Crystal record: Sm2Fe14Ga3C2 (C2/m)

The starting structure is Materials Project mp-1219425.

VASP relaxed the atoms and the lattice in PBE, with PBE PAW potentials (C, Fe_pv, Ga_d, Sm_3), a 520 eV cutoff, Gaussian smearing of 0.1 eV and 4×4×4 k-points along the computed cell's own vectors. The spins are collinear and spin–orbit coupling is left out, so no moment has an orbital part. An atom's moment is the part within a sphere round it, so the atoms' moments needn't add up to the cell's. In a test, such moments on V to Ni lay typically 0.2 to 0.4 μB from measured ordered moments. In a test, a search of spin orders like the one below ended with antiparallel spins for three in four known antiferromagnets, and with parallel ones for seven in eight ferromagnets.

Computing times, on virtual CPUs of a shared Intel Xeon server
Method | k-points | Work | Runs | Total CPU time
PBE (VASP) | 4×4×4 | 1 cell of 21 atoms, relaxed | 5 | 38 h
A total includes any relaxation, mostly from another method's geometry, and further runs for band edges, spin states, other properties or references, whose cells and meshes can differ.

The 4f electrons of Sm are frozen in the core, as in Sm³⁺, so no computed moment includes theirs. By Hund's rules the free ion has 0.71 μB, from spin and orbit together, and a crystal's field can lower that. The PBE formation energy is against the pure elements, each relaxed by the same method, and has no fitted corrections. In a test on known compounds, such values lay typically 0.05 eV per atom from measured enthalpies, and over 0.18 in one case of ten. It doesn't show whether the crystal is stable against other compounds.

Property | Method and value
Net spin moment of the 21-atom cell, without the 4f electrons of Sm | PBE gives 25.90 μB
Formation energy | PBE gives −0.124 eV/atom
Volume | PBE gives 12.96 Å³ per atom

In PBE the state given has parallel spins, and no gap or one of under 0.1 eV. Its spins started with sizes of 3 μB on Fe. The crystal was first relaxed from a start with parallel spins, and one other pattern of signs was then tried at that geometry. The first state is the one given. The other had antiparallel spins that cancel, and lay 82 meV per atom of Fe above it. An order that wasn't tried may lie lower. The relaxation kept the symmetry of the atoms and their starting spins. Any distortions of under 0.02 Å were then averaged out.

The crystal is monoclinic (C2/m). Its 21-atom cell in POSCAR format:
Sm2Fe14Ga3C2
1.0
4.8813 -4.3245 -0.0027
4.8813 4.3245 -0.0027
-0.9401 0 6.4491
C Fe Ga Sm
2 14 3 2
Direct
0 0.5 0.5
0.5 0 0.5
0.9081 0.9081 0.0949
0.0919 0.0919 0.9051
0.3434 0.3434 0.1537
0.8511 0.3466 0.6564
0.3466 0.8511 0.6564
0.6566 0.6566 0.8463
0.1489 0.6534 0.3436
0.6534 0.1489 0.3436
0.7144 0.2856 0
0.9989 0.7139 0.7129
0.2861 0.0011 0.2871
0.0011 0.2861 0.2871
0.7139 0.9989 0.7129
0.2856 0.7144 0
0 0 0.5
0.5 0 0
0 0.5 0
0.6497 0.6497 0.3345
0.3503 0.3503 0.6655

Spin moments in μB, without the 4f electrons of Sm, in the same order of atoms:
PBE: −0.14 −0.14 2.46 2.46 2.33 1.81 1.81 2.33 1.81 1.81 2.30 1.60 1.60 1.60 1.60 2.30 −0.11 −0.13 −0.13 −0.19 −0.19